Relaxed structures: RbCrSe2

Films of RbCrSe2 with (11-20) faces were cut to different thicknesses. Each has the bulk's composition, and bare surfaces. Indices refer to the conventional cell of the ordered crystal (R3m). The in-plane lattice was held at the bulk's, and all atoms relaxed.

RbCrSe2 (R3m), spin-polarized, relaxed in r2SCAN (VASP):
{"group": "R3m", "cell": {"a": 3.85, "c": 23.261}, "sites": [["Cr", "3a", 0, 0, 0.1681], ["Rb", "3a", 0, 0, 0], ["Se", "3a", 0, 0, 0.5585], ["Se", "3a", 0, 0, 0.7774]]}

The (11-20) surface of RbCrSe2 (R3m), 3.8 Å film, spin-polarized, relaxed in r2SCAN (VASP):
8
Lattice="8.0667 0.0158 0 -1.8505 6.4074 0 0 0 14.9036" pbc="T T F"
Rb 7.351 2.411 6.001
Se 2.363 0.45 6.452
Se 4.271 4.359 6.452
Cr 2.392 5.608 7.376
Cr 3.317 2.405 7.528
Se 5.196 1.156 8.452
Se 1.438 3.653 8.452
Rb 6.425 5.615 8.903

The (11-20) surface of RbCrSe2 (R3m), 3.8 Å film, spin-polarized, relaxed in PBEsol (VASP):
8
Lattice="7.9261 0.0004 0 -1.8304 6.3376 0 0 0 14.9036" pbc="T T F"
Rb 7.218 2.371 6.059
Se 2.355 0.433 6.407
Se 4.155 4.308 6.408
Cr 2.339 5.539 7.402
Cr 3.254 2.37 7.501
Se 5.07 1.139 8.496
Se 1.44 3.601 8.496
Rb 6.303 5.54 8.844

The (11-20) surface of RbCrSe2 (R3m), 5.7 Å film, spin-polarized, relaxed in r2SCAN (VASP) (doubtful: the cell's symmetry or starting geometry may have kept it from a lower structure):
12
Lattice="8.0667 0.0158 0 -1.8505 6.4074 0 0 0 16.8073" pbc="T T F"
Rb -0.807 3.297 5.783
Se 0.937 6.364 6.444
Se 3.959 4.31 6.499
Cr 3.332 2.139 7.191
Se 5.272 1.34 8.404
Se 1.394 3.007 8.404
Cr 2.429 5.367 8.404
Rb 6.283 6.131 8.404
Cr 3.332 2.139 9.616
Se 3.959 4.31 10.308
Se 0.937 6.364 10.363
Rb -0.807 3.297 11.024

The (11-20) surface of RbCrSe2 (R3m), 5.7 Å film, spin-polarized, relaxed in PBEsol (VASP):
12
Lattice="7.9261 0.0004 0 -1.8304 6.3376 0 0 0 16.8073" pbc="T T F"
Rb -0.813 3.267 5.821
Se 3.869 4.257 6.521
Se 0.931 6.272 6.451
Cr 3.265 2.099 7.2
Se 5.182 1.329 8.404
Se 1.362 2.967 8.404
Cr 2.377 5.305 8.404
Rb -1.75 6.068 8.404
Cr 3.265 2.099 9.607
Se 3.869 4.257 10.286
Se 0.931 6.272 10.356
Rb -0.813 3.267 10.986

The (11-20) surface of RbCrSe2 (R3m), 7.6 Å film, spin-polarized, relaxed in r2SCAN (VASP):
16
Lattice="8.0667 0.0158 0 -1.8505 6.4074 0 0 0 18.7109" pbc="T T F"
Rb -0.714 3.33 5.813
Se 3.992 4.387 6.436
Se 0.94 6.253 6.361
Cr 3.353 2.12 6.947
Rb 6.175 6.339 8.14
Cr 2.42 5.338 8.288
Se 5.024 1.386 8.508
Se 1.644 2.895 8.469
Se 4.099 4.59 10.203
Se 0.719 6.099 10.242
Cr 3.345 2.135 10.423
Rb 7.1 3.135 10.571
Cr 2.428 5.324 11.764
Se 4.917 1.183 12.275
Se 1.865 3.049 12.35
Rb 0.212 0.126 12.898

The (11-20) surface of RbCrSe2 (R3m), 7.6 Å film, spin-polarized, relaxed in PBEsol (VASP):
16
Lattice="7.9261 0.0004 0 -1.8304 6.3376 0 0 0 18.7109" pbc="T T F"
Rb -0.709 3.294 5.876
Se 0.943 6.172 6.401
Se 3.887 4.329 6.488
Cr 3.289 2.085 6.984
Rb 6.061 6.263 8.139
Cr 2.362 5.275 8.322
Se 4.936 1.359 8.53
Se 1.608 2.862 8.49
Se 4.02 4.528 10.181
Se 0.693 6.031 10.221
Cr 3.277 2.106 10.389
Rb 6.976 3.094 10.572
Cr 2.374 5.254 11.727
Se 4.803 1.16 12.223
Se 1.858 3.003 12.31
Rb 0.207 0.125 12.835
